Relaxed structures: AgGaO2

In AgGaO2, one O atom in 14 was replaced by N or S. All runs used one cell of 28 atoms, in which the atoms and the lattice relaxed.

N substituting for O in AgGaO2 (R-3m), 1 in 14, spin-polarized, relaxed in r2SCAN (VASP):
{"group": "R3", "cell": {"a": 7.938, "c": 18.515}, "sites": [["Ag", "3a", 0, 0, 0.7162], ["Ag", "9b", 0.0464, 0.238, 0.3808], ["Ag", "9b", 0.1407, 0.7141, 0.7147], ["Ga", "3a", 0, 0, 0.2147], ["Ga", "9b", 0.0472, 0.2351, 0.8782], ["Ga", "9b", 0.1437, 0.7146, 0.215], ["N", "3a", 0, 0, 0.8255], ["O", "3a", 0, 0, 0.6031], ["O", "9b", 0.0442, 0.238, 0.2682], ["O", "9b", 0.0453, 0.2337, 0.4935], ["O", "9b", 0.1399, 0.715, 0.603], ["O", "9b", 0.1424, 0.7096, 0.8269]]}

N substituting for O in AgGaO2 (R-3m), 1 in 14, spin-polarized, relaxed in PBEsol (VASP):
{"group": "R3", "cell": {"a": 7.928, "c": 18.403}, "sites": [["Ag", "3a", 0, 0, 0.5695], ["Ag", "9b", 0.0471, 0.8069, 0.2377], ["Ag", "9b", 0.1417, 0.429, 0.5716], ["Ga", "3a", 0, 0, 0.0709], ["Ga", "9b", 0.0481, 0.8104, 0.7373], ["Ga", "9b", 0.1461, 0.4323, 0.0745], ["N", "3a", 0, 0, 0.4605], ["O", "3a", 0, 0, 0.6821], ["O", "9b", 0.0428, 0.809, 0.126], ["O", "9b", 0.0483, 0.8062, 0.3489], ["O", "9b", 0.1392, 0.4287, 0.6838], ["O", "9b", 0.1451, 0.4331, 0.4593]]}

S substituting for O in AgGaO2 (R-3m), 1 in 14, relaxed in r2SCAN (VASP):
{"group": "R3", "cell": {"a": 8.007, "c": 18.96}, "sites": [["Ag", "3a", 0, 0, 0.5887], ["Ag", "9b", 0.0481, 0.8103, 0.2361], ["Ag", "9b", 0.142, 0.4284, 0.5699], ["Ga", "3a", 0, 0, 0.0695], ["Ga", "9b", 0.0433, 0.8053, 0.7412], ["Ga", "9b", 0.1326, 0.4152, 0.0658], ["O", "3a", 0, 0, 0.6936], ["O", "9b", 0.0438, 0.8121, 0.1227], ["O", "9b", 0.0495, 0.8096, 0.3493], ["O", "9b", 0.1382, 0.4305, 0.4583], ["O", "9b", 0.1467, 0.4277, 0.6819], ["S", "3a", 0, 0, 0.4727]]}

S substituting for O in AgGaO2 (R-3m), 1 in 14, relaxed in PBEsol (VASP):
{"group": "R3", "cell": {"a": 7.996, "c": 18.832}, "sites": [["Ag", "3a", 0, 0, 0.3026], ["Ag", "9b", 0.0483, 0.81, 0.9503], ["Ag", "9b", 0.1418, 0.428, 0.2844], ["Ga", "3a", 0, 0, 0.7841], ["Ga", "9b", 0.0431, 0.8052, 0.4559], ["Ga", "9b", 0.1328, 0.4153, 0.7796], ["O", "3a", 0, 0, 0.4077], ["O", "9b", 0.0439, 0.812, 0.8376], ["O", "9b", 0.0495, 0.8091, 0.0628], ["O", "9b", 0.138, 0.4301, 0.1732], ["O", "9b", 0.147, 0.4278, 0.3958], ["S", "3a", 0, 0, 0.1866]]}
